Relaxed structures: ZrNbSi2Bi2

In ZrNbSi2Bi2, a fraction x of the Nb atoms was replaced by Hf. Every composition used one cell of 12 atoms with 2 of these sites, and the atoms and the lattice relaxed.

ZrNbSi2Bi2 (P4mm), relaxed in r2SCAN (VASP):
{"group": "P4mm", "cell": {"a": 3.769, "c": 8.682}, "sites": [["Bi", "1a", 0, 0, 0.3659], ["Bi", "1b", 0.5, 0.5, 0.1264], ["Nb", "1b", 0.5, 0.5, 0.5109], ["Si", "2c", 0, 0.5, 0.7332], ["Zr", "1a", 0, 0, 0.9727]]}

Zr2HfNbSi4Bi4 (I4mm), relaxed in PBEsol (GPAW):
{"group": "I4mm", "cell": {"a": 5.329, "c": 17.232}, "sites": [["Bi", "2a", 0, 0, 0.0625], ["Bi", "2a", 0, 0, 0.5638], ["Bi", "4b", 0, 0.5, 0.1812], ["Hf", "2a", 0, 0, 0.2524], ["Nb", "2a", 0, 0, 0.7547], ["Si", "8c", 0.2456, 0.2456, 0.8679], ["Zr", "4b", 0, 0.5, 0.4874]]}

ZrHfSi2Bi2 (P4mm), relaxed in r2SCAN (VASP):
{"group": "P4mm", "cell": {"a": 3.82, "c": 8.776}, "sites": [["Bi", "1a", 0, 0, 0.125], ["Bi", "1b", 0.5, 0.5, 0.3586], ["Hf", "1a", 0, 0, 0.5071], ["Si", "2c", 0, 0.5, 0.7384], ["Zr", "1b", 0.5, 0.5, 0.9747]]}

ZrHfSi2Bi2 (P4mm), relaxed in PBEsol (GPAW):
{"group": "P4mm", "cell": {"a": 3.791, "c": 8.685}, "sites": [["Bi", "1a", 0, 0, 0.1245], ["Bi", "1b", 0.5, 0.5, 0.357], ["Hf", "1a", 0, 0, 0.5057], ["Si", "2c", 0, 0.5, 0.7394], ["Zr", "1b", 0.5, 0.5, 0.9762]]}
